Relaxed structures: Mg4ZnCdO6

In Mg4ZnCdO6, every O atom was replaced by S or Se. Each began in the structure of Mg4ZnCdO6, and the atoms and the lattice relaxed within its symmetry.

Mg4ZnCdO6 (C2/m), relaxed in PBEsol (our DFT code):
{"group": "C2/m", "cell": {"a": 15.885, "b": 3.042, "c": 5.288, "beta": 109.29}, "sites": [["Cd", "2d", 0, 0.5, 0.5], ["Mg", "4i", 0.1689, 0, 0.8377], ["Mg", "4i", 0.1699, 0.5, 0.335], ["O", "4i", 0.0883, 0.5, 0.9354], ["O", "4i", 0.0944, 0, 0.4165], ["O", "4i", 0.2489, 0.5, 0.7529], ["Zn", "2a", 0, 0, 0]]}

Mg4ZnCdO6 (C2/m), relaxed in LDA (VASP):
{"group": "C2/m", "cell": {"a": 15.718, "b": 3.008, "c": 5.23, "beta": 109.27}, "sites": [["Cd", "2d", 0, 0.5, 0.5], ["Mg", "4i", 0.169, 0, 0.8381], ["Mg", "4i", 0.1703, 0.5, 0.3354], ["O", "4i", 0.0887, 0.5, 0.9366], ["O", "4i", 0.0952, 0, 0.4169], ["O", "4i", 0.2489, 0.5, 0.753], ["Zn", "2a", 0, 0, 0]]}

Mg4ZnCdO6 (C2/m), relaxed in vdW-DF2 (VASP):
{"group": "C2/m", "cell": {"a": 16.282, "b": 3.107, "c": 5.407, "beta": 109.01}, "sites": [["Cd", "2d", 0, 0.5, 0.5], ["Mg", "4i", 0.1704, 0.5, 0.3362], ["Mg", "4i", 0.1704, 0, 0.8394], ["O", "4i", 0.0904, 0.5, 0.938], ["O", "4i", 0.0973, 0, 0.4235], ["O", "4i", 0.2494, 0.5, 0.754], ["Zn", "2a", 0, 0, 0]]}

Mg4ZnCdO6 (C2/m), relaxed in WC (SIESTA):
{"group": "C2/m", "cell": {"a": 15.961, "b": 3.06, "c": 5.318, "beta": 109.37}, "sites": [["Cd", "2d", 0, 0.5, 0.5], ["Mg", "4i", 0.1687, 0, 0.8374], ["Mg", "4i", 0.1694, 0.5, 0.3342], ["O", "4i", 0.0878, 0.5, 0.9348], ["O", "4i", 0.0938, 0, 0.415], ["O", "4i", 0.2489, 0.5, 0.7528], ["Zn", "2a", 0, 0, 0]]}

Mg4ZnCdS6 (C2/m), relaxed in vdW-DF2 (VASP):
{"group": "C2/m", "cell": {"a": 19.674, "b": 3.783, "c": 6.579, "beta": 109.18}, "sites": [["Cd", "2d", 0, 0.5, 0.5], ["Mg", "4i", 0.1678, 0, 0.8358], ["Mg", "4i", 0.1687, 0.5, 0.3356], ["S", "4i", 0.0839, 0.5, 0.9311], ["S", "4i", 0.0908, 0, 0.4235], ["S", "4i", 0.2497, 0, 0.2456], ["Zn", "2a", 0, 0, 0]]}

Mg4ZnCdS6 (C2/m), relaxed in HSE06 (our DFT code):
{"group": "C2/m", "cell": {"a": 19.177, "b": 3.692, "c": 6.411, "beta": 109.5}, "sites": [["Cd", "2d", 0, 0.5, 0.5], ["Mg", "4i", 0.166, 0, 0.4979], ["Mg", "4i", 0.1688, 0.5, 0.0038], ["S", "4i", 0.0829, 0.5, 0.2396], ["S", "4i", 0.0866, 0, 0.764], ["S", "4i", 0.2488, 0.5, 0.7457], ["Zn", "2a", 0, 0, 0]]}

Mg4ZnCdS6 (C2/m), relaxed in WC (SIESTA):
{"group": "C2/m", "cell": {"a": 19.154, "b": 3.7, "c": 6.416, "beta": 109.48}, "sites": [["Cd", "2d", 0, 0.5, 0.5], ["Mg", "4i", 0.1644, 0, 0.4968], ["Mg", "4i", 0.1693, 0.5, 0.0044], ["S", "4i", 0.0818, 0.5, 0.2379], ["S", "4i", 0.0851, 0, 0.7652], ["S", "4i", 0.2484, 0.5, 0.7445], ["Zn", "2a", 0, 0, 0]]}

Mg4ZnCdSe6 (C2/m), relaxed in LDA (VASP):
{"group": "C2/m", "cell": {"a": 19.816, "b": 3.826, "c": 6.634, "beta": 109.43}, "sites": [["Cd", "2d", 0, 0.5, 0.5], ["Mg", "4i", 0.1644, 0, 0.4966], ["Mg", "4i", 0.1694, 0.5, 0.0047], ["Se", "4i", 0.0816, 0.5, 0.2381], ["Se", "4i", 0.0846, 0, 0.7654], ["Se", "4i", 0.2483, 0.5, 0.744], ["Zn", "2a", 0, 0, 0]]}

Mg4ZnCdSe6 (C2/m), relaxed in vdW-DF2 (VASP):
{"group": "C2/m", "cell": {"a": 20.777, "b": 4.019, "c": 7.123, "beta": 106.91}, "sites": [["Cd", "2d", 0, 0.5, 0.5], ["Mg", "4i", 0.1656, 0.5, 0.0099], ["Mg", "4i", 0.1734, 0, 0.4933], ["Se", "4i", 0.082, 0, 0.814], ["Se", "4i", 0.0954, 0.5, 0.3068], ["Se", "4i", 0.2466, 0.5, 0.756], ["Zn", "2a", 0, 0, 0]]}

Mg4ZnCdSe6 (C2/m), relaxed in r2SCAN (our DFT code):
{"group": "C2/m", "cell": {"a": 20.129, "b": 3.882, "c": 6.731, "beta": 109.43}, "sites": [["Cd", "2d", 0, 0.5, 0.5], ["Mg", "4i", 0.1653, 0, 0.4975], ["Mg", "4i", 0.1688, 0.5, 0.0038], ["Se", "4i", 0.0823, 0.5, 0.2399], ["Se", "4i", 0.0853, 0, 0.7641], ["Se", "4i", 0.2486, 0.5, 0.7454], ["Zn", "2a", 0, 0, 0]]}

Mg4ZnCdSe6 (C2/m), relaxed in HSE06 (our DFT code):
{"group": "C2/m", "cell": {"a": 20.136, "b": 3.877, "c": 6.73, "beta": 109.47}, "sites": [["Cd", "2d", 0, 0.5, 0.5], ["Mg", "4i", 0.1654, 0, 0.4976], ["Mg", "4i", 0.169, 0.5, 0.0038], ["Se", "4i", 0.0823, 0.5, 0.2396], ["Se", "4i", 0.0857, 0, 0.7633], ["Se", "4i", 0.2488, 0.5, 0.7452], ["Zn", "2a", 0, 0, 0]]}

Mg4ZnCdSe6 (C2/m), relaxed in WC (SIESTA):
{"group": "C2/m", "cell": {"a": 20.13, "b": 3.889, "c": 6.743, "beta": 109.47}, "sites": [["Cd", "2d", 0, 0.5, 0.5], ["Mg", "4i", 0.1642, 0, 0.4966], ["Mg", "4i", 0.1691, 0.5, 0.0037], ["Se", "4i", 0.0814, 0.5, 0.2386], ["Se", "4i", 0.084, 0, 0.7633], ["Se", "4i", 0.2484, 0.5, 0.7445], ["Zn", "2a", 0, 0, 0]]}
